Relaxed structures: Sr2LaWO6

Biaxial strain was applied to Sr2LaWO6 in the (001) plane. Positive strain is tensile. Indices refer to the conventional cell of the ordered crystal (C2/m). The atoms and the rest of the lattice relaxed, so that the only stress is the imposed one.

Sr2LaWO6 (C2/m), unstable to distortion according to a learned potential, relaxed in PBEsol (VASP):
{"group": "C2/m", "cell": {"a": 10.062, "b": 5.912, "c": 5.989, "beta": 123.93}, "sites": [["La", "2a", 0, 0, 0], ["O", "4i", 0.2207, 0.5, 0.8222], ["O", "8j", 0.0592, 0.2662, 0.3356], ["Sr", "4i", 0.2439, 0, 0.7228], ["W", "2d", 0, 0.5, 0.5]]}

Sr2LaWO6 (C2/m), -1% biaxial strain in the (001) plane, relaxed in r2SCAN (VASP):
{"group": "C2/m", "cell": {"a": 10.031, "b": 5.885, "c": 6.046, "beta": 123.4}, "sites": [["La", "2a", 0, 0, 0], ["O", "4i", 0.2191, 0.5, 0.8186], ["O", "8j", 0.0592, 0.2651, 0.3363], ["Sr", "4i", 0.2412, 0, 0.7215], ["W", "2d", 0, 0.5, 0.5]]}

Sr2LaWO6 (C2/m), -1% biaxial strain in the (001) plane, relaxed in PBEsol (VASP):
{"group": "C2/m", "cell": {"a": 9.962, "b": 5.853, "c": 6.012, "beta": 123.3}, "sites": [["La", "2a", 0, 0, 0], ["O", "4i", 0.2196, 0.5, 0.8206], ["O", "8j", 0.0603, 0.2644, 0.3369], ["Sr", "4i", 0.2413, 0, 0.7205], ["W", "2d", 0, 0.5, 0.5]]}

Sr2LaWO6 (C2/m), -0.5% biaxial strain in the (001) plane, relaxed in r2SCAN (VASP):
{"group": "C2/m", "cell": {"a": 10.082, "b": 5.915, "c": 6.035, "beta": 123.72}, "sites": [["La", "2a", 0, 0, 0], ["O", "4i", 0.2195, 0.5, 0.8194], ["O", "8j", 0.0587, 0.266, 0.3356], ["Sr", "4i", 0.2425, 0, 0.7226], ["W", "2d", 0, 0.5, 0.5]]}

Sr2LaWO6 (C2/m), -0.5% biaxial strain in the (001) plane, relaxed in PBEsol (VASP):
{"group": "C2/m", "cell": {"a": 10.012, "b": 5.882, "c": 6.001, "beta": 123.62}, "sites": [["La", "2a", 0, 0, 0], ["O", "4i", 0.2201, 0.5, 0.8214], ["O", "8j", 0.0598, 0.2653, 0.3363], ["Sr", "4i", 0.2426, 0, 0.7216], ["W", "2d", 0, 0.5, 0.5]]}

Sr2LaWO6 (C2/m), +0.5% biaxial strain in the (001) plane, relaxed in r2SCAN (VASP):
{"group": "C2/m", "cell": {"a": 10.183, "b": 5.975, "c": 6.014, "beta": 124.36}, "sites": [["La", "2a", 0, 0, 0], ["O", "4i", 0.2205, 0.5, 0.8208], ["O", "8j", 0.0574, 0.2677, 0.3342], ["Sr", "4i", 0.2452, 0, 0.7251], ["W", "2d", 0, 0.5, 0.5]]}

Sr2LaWO6 (C2/m), +0.5% biaxial strain in the (001) plane, relaxed in PBEsol (VASP):
{"group": "C2/m", "cell": {"a": 10.113, "b": 5.941, "c": 5.978, "beta": 124.25}, "sites": [["La", "2a", 0, 0, 0], ["O", "4i", 0.2212, 0.5, 0.823], ["O", "8j", 0.0586, 0.2671, 0.3349], ["Sr", "4i", 0.2453, 0, 0.724], ["W", "2d", 0, 0.5, 0.5]]}

Sr2LaWO6 (C2/m), +1% biaxial strain in the (001) plane, relaxed in r2SCAN (VASP):
{"group": "C2/m", "cell": {"a": 10.234, "b": 6.004, "c": 6.004, "beta": 124.68}, "sites": [["La", "2a", 0, 0, 0], ["O", "4i", 0.221, 0.5, 0.8215], ["O", "8j", 0.0568, 0.2686, 0.3334], ["Sr", "4i", 0.2467, 0, 0.7265], ["W", "2d", 0, 0.5, 0.5]]}

Sr2LaWO6 (C2/m), +1% biaxial strain in the (001) plane, relaxed in PBEsol (VASP):
{"group": "C2/m", "cell": {"a": 10.163, "b": 5.971, "c": 5.967, "beta": 124.56}, "sites": [["La", "2a", 0, 0, 0], ["O", "4i", 0.2217, 0.5, 0.8237], ["O", "8j", 0.0579, 0.268, 0.3341], ["Sr", "4i", 0.2468, 0, 0.7254], ["W", "2d", 0, 0.5, 0.5]]}

Sr2LaWO6 (C2/m), +1% biaxial strain in the (001) plane, other dimensions held, relaxed in r2SCAN (VASP):
{"group": "C2/m", "cell": {"a": 10.234, "b": 6.004, "c": 6.044, "beta": 124.31}, "sites": [["La", "2a", 0, 0, 0], ["O", "4i", 0.2201, 0.5, 0.8188], ["O", "8j", 0.0567, 0.268, 0.3337], ["Sr", "4i", 0.245, 0, 0.7242], ["W", "2d", 0, 0.5, 0.5]]}

Sr2LaWO6 (C2/m), +1% biaxial strain in the (001) plane, other dimensions held, relaxed in PBEsol (VASP):
{"group": "C2/m", "cell": {"a": 10.163, "b": 5.971, "c": 6.008, "beta": 124.19}, "sites": [["La", "2a", 0, 0, 0], ["O", "4i", 0.2208, 0.5, 0.8207], ["O", "8j", 0.0577, 0.2674, 0.3343], ["Sr", "4i", 0.2451, 0, 0.723], ["W", "2d", 0, 0.5, 0.5]]}
